Computed properties of CdPbSn2S3Se (Pm)

This crystal was built from Pb2Sn2S3Se (Pm; itself made from PbS by substitution) by replacing 50% of the Pb by Ge in an ordered pattern, then replacing Ge by Cd.

We optimised the atoms and lattice with plane-wave PBEsol in our DFT code, keeping the symmetry. We then ran the hybrid MN15 (VASP) on the result. For comparison we relaxed it with the machine-learned potential PET-OMAD-S.

Computing times, on virtual CPUs of a shared AMD EPYC server
Method | k-points | One run
PBEsol (our DFT code) | 4×6×4 | 68 s on 1 CPU
MN15 (VASP) | 2×3×2 | not given
PET-OMAD-S | n/a | under 1 s on 1 CPU
One run is the wall time to compute the 8-atom cell from scratch, at fixed geometry with those k-points, plus any analysis of its bands, orbitals and charges, which differs between methods.

A machine-learned potential finds that this structure, once disturbed, distorts and gains at least 10 meV per atom. Spin-orbit coupling is left out of the properties listed below, though the crystal holds Pb. The formation energy's elemental references include the S8 molecule. MN15 is a global hybrid meta-GGA of the Minnesota family, with many parameters that were fitted to molecules. MN15 typically makes a semiconductor's gap 1.1 eV too wide.

{"space_group": "Pm (No. 6)", "abc_angstrom": [6.998, 4.111, 7.077], "angles": [90, 108.28, 90], "sites": [["S", "1a", 0.2624, 0, 0.7727], ["S", "1b", 0.2624, 0.5, 0.2396], ["S", "1a", 0.7586, 0, 0.2549], ["Se", "1b", 0.7524, 0.5, 0.7727], ["Sn", "1a", 0.012, 0, 0.006], ["Sn", "1b", 0.9871, 0.5, 0.4812], ["Cd", "1b", 0.4702, 0.5, 0.9782], ["Pb", "1a", 0.4949, 0, 0.4946]]}

Band gap (eV): PBEsol gives 0.00, MN15 gives 1.55
Formation energy (eV/atom): PBEsol gives −0.472, PET-OMAD-S gives −0.472
Volume per atom (Å³): PBEsol gives 24.16, PET-OMAD-S gives 23.88
Bulk modulus (GPa): PBEsol gives 40, PET-OMAD-S gives 46

It has no band gap in PBEsol. r2SCAN in our DFT code has no result, as it relaxes the parent to another structure.

At 0 K, PBEsol finds no imaginary vibration at the zone centre, though PET-OMAD-S finds it unstable, with imaginary vibration in a supercell of 32 atoms (down to 53i cm⁻¹).